Relaxed structures: Ge3SSeTe

Films of Ge3SSeTe with (010) faces were cut to different thicknesses. Each has the bulk's composition, and bare surfaces. Indices refer to the conventional cell of the ordered crystal (Cm). The in-plane lattice was held at the bulk's, and all atoms relaxed.

Ge3SSeTe (Cm), relaxed in PW91 (VASP):
{"group": "Cm", "cell": {"a": 17.695, "b": 4.019, "c": 4.271, "beta": 99.03}, "sites": [["Ge", "2a", 0.0032, 0, 0.0377], ["Ge", "2a", 0.163, 0.5, 0.7076], ["Ge", "2a", 0.345, 0, 0.3178], ["S", "2a", 0.488, 0, 0.3973], ["Se", "2a", 0.1554, 0, 0.118], ["Te", "2a", 0.3245, 0.5, 0.7745]]}

The (010) surface of Ge3SSeTe (Cm), 4.0 Å film, relaxed in PW91 (VASP):
12
Lattice="17.5398 0.0705 0 -0.3814 4.2547 0 0 0 15.0051" pbc="T T F"
Te 5.42 2.226 6.119
Ge 2.635 2.204 6.516
Ge 8.766 2.192 6.513
Se 11.305 2.308 6.896
Ge 14.635 2.265 7.079
S 17.068 2.35 7.162
S 8.488 0.187 7.843
Ge 6.056 0.102 7.926
Se 2.725 0.145 8.109
Ge 0.187 0.03 8.492
Ge 11.596 0.112 8.489
Te 14.38 0.134 8.886

The (010) surface of Ge3SSeTe (Cm), 6.0 Å film, relaxed in PW91 (VASP):
18
Lattice="17.5398 0.0705 0 -0.3814 4.2547 0 0 0 17.0102" pbc="T T F"
Te 5.355 2.011 6.405
Ge 14.824 2.619 6.535
Se 11.136 2.414 6.617
Ge 2.807 1.793 6.741
S 17.041 2.794 6.666
Ge 8.787 2.185 6.85
Ge 17.472 0.132 8.505
Ge 11.401 0.151 8.505
Te 14.501 0.392 8.505
Se 2.546 3.931 8.505
Ge 5.299 4.134 8.505
S 8.365 4.267 8.505
Ge 8.787 2.185 10.16
Ge 2.807 1.793 10.269
S 17.041 2.794 10.344
Se 11.136 2.414 10.393
Ge 14.824 2.619 10.476
Te 5.355 2.011 10.605

The (010) surface of Ge3SSeTe (Cm), 8.0 Å film, relaxed in PW91 (VASP):
24
Lattice="17.5398 0.0705 0 -0.3814 4.2547 0 0 0 19.0154" pbc="T T F"
Te 5.439 2.275 6.165
Ge 2.717 2.103 6.627
Se 11.251 2.272 6.703
Ge 14.702 2.323 6.682
Ge 8.722 2.263 6.832
S 17.08 2.395 6.788
Ge 5.933 0.144 8.048
Ge 11.594 0.174 8.341
S 8.486 0.325 8.294
Ge -0.285 4.076 8.344
Se 2.423 4.223 8.255
Te 14.438 0.194 8.519
Te 5.478 2.287 10.496
Ge 8.676 1.984 10.671
Ge 2.633 2.266 10.674
S 17.065 2.487 10.722
Se 11.383 2.131 10.76
Ge 14.513 2.306 10.968
Ge 0.142 0.1 12.184
S 8.5 0.233 12.227
Se 2.671 0.109 12.313
Ge 6.122 0.161 12.333
Ge 11.296 4.266 12.388
Te 14.399 0.183 12.85

The (010) surface of Ge3SSeTe (Cm), 10.0 Å film, relaxed in PW91 (VASP):
30
Lattice="17.5398 0.0705 0 -0.3814 4.2547 0 0 0 21.0205" pbc="T T F"
Te 5.381 2.138 6.294
Ge 14.805 2.538 6.513
Se 11.155 2.375 6.645
Ge 2.767 1.931 6.736
S 17.08 2.681 6.752
Ge 8.737 2.196 6.906
Ge 5.458 4.27 8.277
Ge 11.478 0.076 8.416
Te 14.455 0.339 8.395
S 8.633 0.182 8.472
Se 2.501 4.136 8.465
Ge -0.363 4.239 8.485
Ge 2.88 1.75 10.51
Ge 8.756 1.829 10.51
Te 5.493 2.135 10.51
Se 11.18 2.388 10.51
Ge 14.621 2.551 10.51
S 16.956 2.732 10.51
S 8.633 0.182 12.548
Ge -0.363 4.239 12.536
Ge 11.478 0.076 12.605
Te 14.455 0.339 12.626
Se 2.501 4.136 12.555
Ge 5.458 4.27 12.743
Ge 8.737 2.196 14.114
Ge 2.767 1.931 14.285
S 17.08 2.681 14.268
Se 11.155 2.375 14.376
Ge 14.805 2.538 14.508
Te 5.381 2.138 14.727
